Relaxed structures: Fe2Si

Films of Fe2Si with (10-10) faces were cut to different thicknesses. Each has the bulk's composition, and bare surfaces. The in-plane lattice was held at the bulk's, and all atoms relaxed.

The (10-10) surface of Fe2Si (P-62m), 5.6 Å film, spin-polarized, relaxed in r2SCAN:
9
Lattice="6.3346 0 0 0 2.988 0 0 0 17.2444" pbc="T T F"
Fe 4.453 0 6.636
Si 0.043 1.494 6.71
Fe 2.392 1.494 7.013
Fe 0.571 0 8.622
Si 2.998 0 8.622
Fe 4.827 1.494 8.622
Fe 2.392 1.494 10.232
Si 0.043 1.494 10.534
Fe 4.453 0 10.608

The (10-10) surface of Fe2Si (P-62m), 5.6 Å film, spin-polarized, relaxed in PBEsol:
9
Lattice="6.4149 0 0 0 2.8039 0 0 0 17.2444" pbc="T T F"
Fe 4.493 0 6.66
Si 0.035 1.402 6.689
Fe 2.325 1.402 7.037
Fe 0.679 0 8.622
Si 3.106 0 8.622
Fe 4.959 1.402 8.622
Fe 2.325 1.402 10.208
Fe 4.493 0 10.585
Si 0.035 1.402 10.555

The (10-10) surface of Fe2Si (P-62m), 11.1 Å film, spin-polarized, relaxed in r2SCAN:
18
Lattice="6.3346 0 0 0 2.988 0 0 0 22.7998" pbc="T T F"
Fe 4.479 0 6.673
Si 0.042 1.494 6.708
Fe 2.373 1.494 7.092
Fe 0.613 0 8.628
Si 3.067 0 8.646
Fe 4.835 1.494 8.638
Fe 2.317 1.494 10.172
Si 0.021 1.494 10.47
Fe 4.425 0 10.758
Fe 1.257 0 12.042
Si 3.188 1.494 12.33
Fe 5.484 1.494 12.628
Fe 3.78 0 14.172
Si 6.235 0 14.154
Fe 1.668 1.494 14.161
Fe 5.54 1.494 15.708
Fe 1.312 0 16.127
Si 3.209 1.494 16.092

The (10-10) surface of Fe2Si (P-62m), 11.1 Å film, spin-polarized, relaxed in PBEsol:
18
Lattice="6.4149 0 0 0 2.8039 0 0 0 22.7998" pbc="T T F"
Fe 4.522 0 6.67
Si 0.057 1.402 6.663
Fe 2.359 1.402 7.027
Fe 0.704 0 8.565
Si 3.137 0 8.628
Fe 4.973 1.402 8.618
Fe 2.288 1.402 10.201
Si 6.412 1.402 10.454
Fe 4.416 0 10.734
Fe 1.209 0 12.066
Si 3.204 1.402 12.345
Fe 5.495 1.402 12.599
Fe 3.911 0 14.235
Si 6.344 0 14.172
Fe 1.766 1.402 14.182
Fe 5.566 1.402 15.773
Fe 1.315 0 16.13
Si 3.264 1.402 16.137

The (10-10) surface of Fe2Si (P-62m), 16.7 Å film, spin-polarized, relaxed in r2SCAN:
27
Lattice="6.3346 0 0 0 2.988 0 0 0 28.3551" pbc="T T F"
Fe 4.491 0 6.703
Si 0.049 1.494 6.733
Fe 2.381 1.494 7.123
Fe 0.625 0 8.656
Si 3.083 0 8.674
Fe 4.845 1.494 8.673
Fe 2.312 1.494 10.186
Si 0.016 1.494 10.503
Fe 4.422 0 10.807
Fe 1.244 0 12.053
Si 3.166 1.494 12.343
Fe 5.478 1.494 12.689
Fe 3.817 0 14.178
Si 6.299 0 14.178
Fe 1.675 1.494 14.178
Fe 5.478 1.494 15.666
Si 3.166 1.494 16.012
Fe 1.244 0 16.302
Fe 4.422 0 17.548
Si 0.016 1.494 17.852
Fe 2.312 1.494 18.169
Fe 0.625 0 19.699
Si 3.083 0 19.681
Fe 4.845 1.494 19.682
Fe 2.381 1.494 21.232
Si 0.049 1.494 21.622
Fe 4.491 0 21.652

The (10-10) surface of Fe2Si (P-62m), 16.7 Å film, spin-polarized, relaxed in PBEsol:
27
Lattice="6.4149 0 0 0 2.8039 0 0 0 28.3551" pbc="T T F"
Fe 4.525 0 6.671
Si 0.057 1.402 6.661
Fe 2.36 1.402 7.027
Fe 0.71 0 8.56
Si 3.145 0 8.627
Fe 4.979 1.402 8.623
Fe 2.288 1.402 10.193
Si 0.003 1.402 10.455
Fe 4.425 0 10.739
Fe 1.215 0 12.063
Si 3.202 1.402 12.328
Fe 5.511 1.402 12.602
Fe 3.95 0 14.178
Si 6.395 0 14.178
Fe 1.79 1.402 14.178
Fe 5.511 1.402 15.753
Si 3.202 1.402 16.027
Fe 1.215 0 16.293
Fe 4.425 0 17.616
Si 0.003 1.402 17.9
Fe 2.288 1.402 18.162
Si 3.145 0 19.728
Fe 4.979 1.402 19.733
Fe 0.71 0 19.795
Fe 2.36 1.402 21.328
Fe 4.525 0 21.684
Si 0.057 1.402 21.695

The (10-10) surface of Fe2Si (P-62m), 22.2 Å film, spin-polarized, relaxed in r2SCAN:
36
Lattice="6.3346 0 0 0 2.988 0 0 0 33.9105" pbc="T T F"
Fe 4.493 0 6.735
Si 0.051 1.494 6.761
Fe 2.383 1.494 7.159
Fe 0.632 0 8.683
Si 3.091 0 8.71
Fe 4.851 1.494 8.704
Fe 2.314 1.494 10.217
Si 0.02 1.494 10.533
Fe 4.427 0 10.846
Fe 1.236 0 12.082
Si 3.162 1.494 12.373
Fe 5.481 1.494 12.725
Fe 3.824 0 14.195
Si 6.307 0 14.212
Fe 1.679 1.494 14.214
Fe 5.476 1.494 15.688
Si 3.169 1.494 16.043
Fe 1.249 0 16.342
Fe 4.416 0 17.568
Si 0.001 1.494 17.867
Fe 2.308 1.494 18.222
Fe 0.656 0 19.715
Si 3.14 0 19.699
Fe 4.847 1.494 19.697
Fe 2.314 1.494 21.185
Si 6.329 1.494 21.538
Fe 4.403 0 21.828
Fe 1.26 0 23.064
Si 3.187 1.494 23.378
Fe 5.482 1.494 23.693
Fe 3.799 0 25.228
Si 6.258 0 25.201
Fe 1.684 1.494 25.206
Fe 5.55 1.494 26.752
Si 3.218 1.494 27.149
Fe 1.326 0 27.175

The (10-10) surface of Fe2Si (P-62m), 22.2 Å film, spin-polarized, relaxed in PBEsol:
36
Lattice="6.4149 0 0 0 2.8039 0 0 0 33.9105" pbc="T T F"
Fe 4.527 0 6.669
Si 0.059 1.402 6.66
Fe 2.362 1.402 7.026
Fe 0.711 0 8.56
Si 3.147 0 8.627
Fe 4.981 1.402 8.622
Fe 2.288 1.402 10.192
Si 0.004 1.402 10.456
Fe 4.426 0 10.739
Fe 1.217 0 12.062
Si 3.201 1.402 12.328
Fe 5.511 1.402 12.603
Fe 3.955 0 14.175
Si 6.403 0 14.175
Fe 1.795 1.402 14.183
Fe 5.511 1.402 15.743
Si 3.206 1.402 16.027
Fe 1.222 0 16.301
Fe 4.43 0 17.61
Si 6.414 1.402 17.883
Fe 2.304 1.402 18.168
Fe 0.747 0 19.735
Si 3.195 0 19.736
Fe 5.003 1.402 19.727
Fe 2.304 1.402 21.307
Si 6.409 1.402 21.583
Fe 4.425 0 21.848
Fe 1.218 0 23.172
Si 3.211 1.402 23.455
Fe 5.496 1.402 23.718
Si 6.354 0 25.284
Fe 1.774 1.402 25.288
Fe 3.919 0 25.35
Fe 5.57 1.402 26.884
Fe 1.319 0 27.241
Si 3.266 1.402 27.251
